Monoclinic ScTaP2Cl2 from first principles

This crystal was derived from ScTaAs2Cl2 (P2/m; itself made from NbSe2 by substitution) by replacing As by P.

Method
Structure relaxed by PBE+D3(BJ) in a DFT program.

Computing times, on virtual CPUs of a shared Intel Xeon (Granite Rapids) server
Method | k-points | One run
PBE+D3(BJ) | 6×11×6 | 57 s on 1 CPU
One run is the wall time to compute the 6-atom cell from scratch, at fixed geometry with those k-points, plus any analysis of its bands, orbitals and charges, which differs between methods.

A machine-learned potential finds that this structure, once disturbed, distorts and gains at least 101 meV per atom. The density of states is a broadened average over interpolated bands, and can be 20% or more from the value at the Fermi level itself. The formation energy's elemental references include orthorhombic P.

Structure
The crystal is monoclinic (P2/m). Its primitive cell in POSCAR format:
ScTaP2Cl2
1.0
6.2595 0 0.2807
0 3.2514 0
0.3286 0 5.9796
Cl Sc P Ta
2 1 2 1
Direct
0.3475 0 0.7342
0.6525 0 0.2658
0 0 0
0.1782 0.5 0.2605
0.8218 0.5 0.7395
0.5 0.5 0

Properties
Formation energy (eV/atom): PBE+D3(BJ) gives −0.782
Volume per atom (Å³): PBE+D3(BJ) gives 20.23
Density of states at E_F (states/eV per atom): PBE+D3(BJ) gives 0.31

It has no band gap in PBE+D3(BJ), and the states at the Fermi level are mainly P p and Ta d.